Relaxed structures: V4MoAl

In V4MoAl, one Al atom in 4 was replaced by Zn or Tl. All runs used one cell of 24 atoms, in which the atoms and the lattice relaxed.

V4MoAl (P4/mmm), relaxed in PBEsol (VASP):
{"group": "P4/mmm", "cell": {"a": 3.054, "c": 8.78}, "sites": [["Al", "1d", 0.5, 0.5, 0.5], ["Mo", "1a", 0, 0, 0], ["V", "2g", 0, 0, 0.3243], ["V", "2h", 0.5, 0.5, 0.174]]}

Zn substituting for Al in V4MoAl (P4/mmm), 1 in 4, relaxed in r2SCAN (VASP):
{"group": "I4/mmm", "cell": {"a": 6.148, "c": 17.619}, "sites": [["Al", "2a", 0, 0, 0], ["Al", "4c", 0, 0.5, 0], ["Mo", "8f", 0.25, 0.25, 0.25], ["V", "4e", 0, 0, 0.1617], ["V", "4e", 0, 0, 0.3352], ["V", "8g", 0, 0.5, 0.1625], ["V", "16m", 0.2477, 0.2477, 0.4135], ["Zn", "2b", 0, 0, 0.5]]}

Zn substituting for Al in V4MoAl (P4/mmm), 1 in 4, relaxed in PBEsol (VASP):
{"group": "I4/mmm", "cell": {"a": 6.098, "c": 17.541}, "sites": [["Al", "2a", 0, 0, 0], ["Al", "4c", 0, 0.5, 0], ["Mo", "8f", 0.25, 0.25, 0.25], ["V", "4e", 0, 0, 0.162], ["V", "4e", 0, 0, 0.3355], ["V", "8g", 0, 0.5, 0.1627], ["V", "16m", 0.2478, 0.2478, 0.4131], ["Zn", "2b", 0, 0, 0.5]]}

Tl substituting for Al in V4MoAl (P4/mmm), 1 in 4, relaxed in r2SCAN (VASP):
{"group": "I4/mmm", "cell": {"a": 6.188, "c": 17.854}, "sites": [["Al", "2a", 0, 0, 0], ["Al", "4c", 0, 0.5, 0], ["Mo", "8f", 0.25, 0.25, 0.25], ["Tl", "2b", 0, 0, 0.5], ["V", "4e", 0, 0, 0.1628], ["V", "4e", 0, 0, 0.333], ["V", "8g", 0, 0.5, 0.1632], ["V", "16m", 0.2458, 0.2458, 0.0906]]}

Tl substituting for Al in V4MoAl (P4/mmm), 1 in 4, relaxed in PBEsol (VASP):
{"group": "I4/mmm", "cell": {"a": 6.134, "c": 17.794}, "sites": [["Al", "2a", 0, 0, 0], ["Al", "4c", 0, 0.5, 0], ["Mo", "8f", 0.25, 0.25, 0.25], ["Tl", "2b", 0, 0, 0.5], ["V", "4e", 0, 0, 0.1634], ["V", "4e", 0, 0, 0.3334], ["V", "8g", 0, 0.5, 0.1634], ["V", "16m", 0.2458, 0.2458, 0.0912]]}
